Relaxed structures: Ta2Nb4CN5

One point defect at a time was put into Ta2Nb4CN5: C vacancy; Nb-on-Ta antisite; N interstitial. The perfect cell has 48 atoms. Its lattice was held, and the atoms relaxed.

Ta2Nb4CN5 (P-6m2), relaxed in r2SCAN:
{"group": "P-6m2", "cell": {"a": 2.965, "c": 17.235}, "sites": [["C", "1a", 0, 0, 0], ["N", "1b", 0, 0, 0.5], ["N", "2g", 0, 0, 0.1679], ["N", "2g", 0, 0, 0.3338], ["Nb", "2h", "1/3", "2/3", 0.2501], ["Nb", "2h", "1/3", "2/3", 0.4166], ["Ta", "2h", "1/3", "2/3", 0.0824]]}

Ta2Nb4CN5 (P-6m2), relaxed in PBEsol:
{"group": "P-6m2", "cell": {"a": 2.948, "c": 17.134}, "sites": [["C", "1a", 0, 0, 0], ["N", "1b", 0, 0, 0.5], ["N", "2g", 0, 0, 0.1683], ["N", "2g", 0, 0, 0.334], ["Nb", "2h", "1/3", "2/3", 0.2503], ["Nb", "2h", "1/3", "2/3", 0.4167], ["Ta", "2h", "1/3", "2/3", 0.0828]]}

A neutral C vacancy in Ta2Nb4CN5 (P-6m2), 48-atom cell, relaxed in r2SCAN:
{"group": "P-6m2", "cell": {"a": 5.93, "c": 17.235}, "sites": [["C", "3j", 0.0021, 0.501, 0], ["N", "1b", 0, 0, 0.5], ["N", "2g", 0, 0, 0.1678], ["N", "2g", 0, 0, 0.334], ["N", "3k", 0.5, 0, 0.5], ["N", "6n", 0, 0.5, 0.3338], ["N", "6n", 0.0018, 0.5009, 0.1677], ["Nb", "2i", "2/3", "1/3", 0.2508], ["Nb", "2i", "2/3", "1/3", 0.4168], ["Nb", "6n", 0.1664, 0.3327, 0.2505], ["Nb", "6n", 0.1667, 0.3334, 0.4168], ["Ta", "2i", "2/3", "1/3", 0.0824], ["Ta", "6n", 0.1689, 0.3377, 0.084]]}

A neutral C vacancy in Ta2Nb4CN5 (P-6m2), 48-atom cell, relaxed in PBEsol:
{"group": "P-6m2", "cell": {"a": 5.895, "c": 17.134}, "sites": [["C", "3j", 0.1655, 0.3311, 0], ["N", "1f", "2/3", "1/3", 0.5], ["N", "2i", "2/3", "1/3", 0.168], ["N", "2i", "2/3", "1/3", 0.3341], ["N", "3k", 0.1667, 0.3334, 0.5], ["N", "6n", 0.1657, 0.3313, 0.168], ["N", "6n", 0.1667, 0.3333, 0.3339], ["Nb", "2h", "1/3", "2/3", 0.251], ["Nb", "2h", "1/3", "2/3", 0.4169], ["Nb", "6n", 0.3333, 0.1667, 0.4169], ["Nb", "6n", 0.334, 0.167, 0.2507], ["Ta", "2h", "1/3", "2/3", 0.0828], ["Ta", "6n", 0.3298, 0.1649, 0.0842]]}

A neutral Nb-on-Ta antisite in Ta2Nb4CN5 (P-6m2), 48-atom cell, relaxed in r2SCAN:
{"group": "P3m1", "cell": {"a": 5.93, "c": 17.235}, "sites": [["C", "1b", "1/3", "2/3", 0.9999], ["C", "3d", 0.3347, 0.1673, 0.0002], ["N", "1b", "1/3", "2/3", 0.168], ["N", "1b", "1/3", "2/3", 0.3338], ["N", "1b", "1/3", "2/3", 0.5], ["N", "1b", "1/3", "2/3", 0.6661], ["N", "1b", "1/3", "2/3", 0.8321], ["N", "3d", 0.3331, 0.1666, 0.1679], ["N", "3d", 0.3333, 0.1666, 0.3338], ["N", "3d", 0.3333, 0.1666, 0.5], ["N", "3d", 0.3333, 0.1666, 0.6662], ["N", "3d", 0.3356, 0.1678, 0.8318], ["Nb", "1a", 0, 0, 0.25], ["Nb", "1a", 0, 0, 0.4167], ["Nb", "1a", 0, 0, 0.5834], ["Nb", "1a", 0, 0, 0.7501], ["Nb", "1a", 0, 0, 0.9174], ["Nb", "3d", 0, 0.5, 0.2501], ["Nb", "3d", 0, 0.5, 0.4167], ["Nb", "3d", 0, 0.5, 0.5834], ["Nb", "3d", 0.5, 0.0001, 0.7499], ["Ta", "1a", 0, 0, 0.0822], ["Ta", "3d", 0.0002, 0.5001, 0.0824], ["Ta", "3d", 0.5004, 0.0007, 0.9176]]}

A neutral Nb-on-Ta antisite in Ta2Nb4CN5 (P-6m2), 48-atom cell, relaxed in PBEsol:
{"group": "P3m1", "cell": {"a": 5.895, "c": 17.134}, "sites": [["C", "1b", "1/3", "2/3", 0], ["C", "3d", 0.3343, 0.1672, 0.0001], ["N", "1b", "1/3", "2/3", 0.1684], ["N", "1b", "1/3", "2/3", 0.334], ["N", "1b", "1/3", "2/3", 0.5], ["N", "1b", "1/3", "2/3", 0.666], ["N", "1b", "1/3", "2/3", 0.8317], ["N", "3d", 0.3331, 0.1666, 0.1683], ["N", "3d", 0.3333, 0.1666, 0.6661], ["N", "3d", 0.3333, 0.1666, 0.5], ["N", "3d", 0.3333, 0.1666, 0.334], ["N", "3d", 0.3353, 0.1676, 0.8315], ["Nb", "1a", 0, 0, 0.2503], ["Nb", "1a", 0, 0, 0.4168], ["Nb", "1a", 0, 0, 0.5833], ["Nb", "1a", 0, 0, 0.7499], ["Nb", "1a", 0, 0, 0.917], ["Nb", "3d", 0, 0.5, 0.4168], ["Nb", "3d", 0, 0.5, 0.5833], ["Nb", "3d", 0.5, 0, 0.2503], ["Nb", "3d", 0.5, 0, 0.7497], ["Ta", "1a", 0, 0, 0.0826], ["Ta", "3d", 0.0002, 0.5001, 0.0828], ["Ta", "3d", 0.5003, 0.0006, 0.9173]]}

A neutral N interstitial in Ta2Nb4CN5 (P-6m2), 48-atom cell, relaxed in r2SCAN:
{"group": "Amm2", "cell": {"a": 17.235, "b": 5.93, "c": 10.271}, "sites": [["C", "2a", 0, 0, 0.0441], ["C", "2a", 0, 0, 0.4965], ["C", "4d", 0, 0.2465, 0.2459], ["N", "2a", 0, 0, 0.9208], ["N", "2b", 0.5, 0, 0.001], ["N", "2b", 0.5, 0, 0.501], ["N", "4c", 0.1687, 0, 0.0005], ["N", "4c", 0.1695, 0, 0.501], ["N", "4c", 0.3346, 0, 0.5011], ["N", "4c", 0.3347, 0, 0.0008], ["N", "4e", 0.5, 0.2499, 0.751], ["N", "8f", 0.1699, 0.2477, 0.7517], ["N", "8f", 0.3347, 0.2495, 0.751], ["Nb", "4c", 0.2516, 0, 0.668], ["Nb", "4c", 0.252, 0, 0.1673], ["Nb", "4c", 0.4172, 0, 0.6677], ["Nb", "4c", 0.4172, 0, 0.1677], ["Nb", "8f", 0.2517, 0.2493, 0.9178], ["Nb", "8f", 0.4172, 0.2499, 0.4177], ["Ta", "4c", 0.0829, 0, 0.6625], ["Ta", "4c", 0.0873, 0, 0.1781], ["Ta", "8f", 0.0853, 0.2456, 0.4152]]}

A neutral N interstitial in Ta2Nb4CN5 (P-6m2), 48-atom cell, relaxed in PBEsol:
{"group": "Amm2", "cell": {"a": 17.134, "b": 5.895, "c": 10.211}, "sites": [["C", "2a", 0, 0, 0.5037], ["C", "2a", 0, 0, 0.9568], ["C", "4d", 0, 0.2466, 0.7545], ["N", "2a", 0, 0, 0.0819], ["N", "2b", 0.5, 0, 0.4989], ["N", "2b", 0.5, 0, 0.9989], ["N", "4c", 0.1692, 0, 0.999], ["N", "4c", 0.17, 0, 0.4991], ["N", "4c", 0.3348, 0, 0.4989], ["N", "4c", 0.3349, 0, 0.9991], ["N", "4e", 0.5, 0.2498, 0.2489], ["N", "8f", 0.1704, 0.2475, 0.2482], ["N", "8f", 0.3349, 0.2495, 0.2489], ["Nb", "4c", 0.2519, 0, 0.332], ["Nb", "4c", 0.2522, 0, 0.8326], ["Nb", "4c", 0.4173, 0, 0.3322], ["Nb", "4c", 0.4173, 0, 0.8322], ["Nb", "8f", 0.2519, 0.2493, 0.0821], ["Nb", "8f", 0.4173, 0.2499, 0.5822], ["Ta", "4c", 0.0834, 0, 0.3373], ["Ta", "4c", 0.0877, 0, 0.8224], ["Ta", "8f", 0.0856, 0.2463, 0.5846]]}
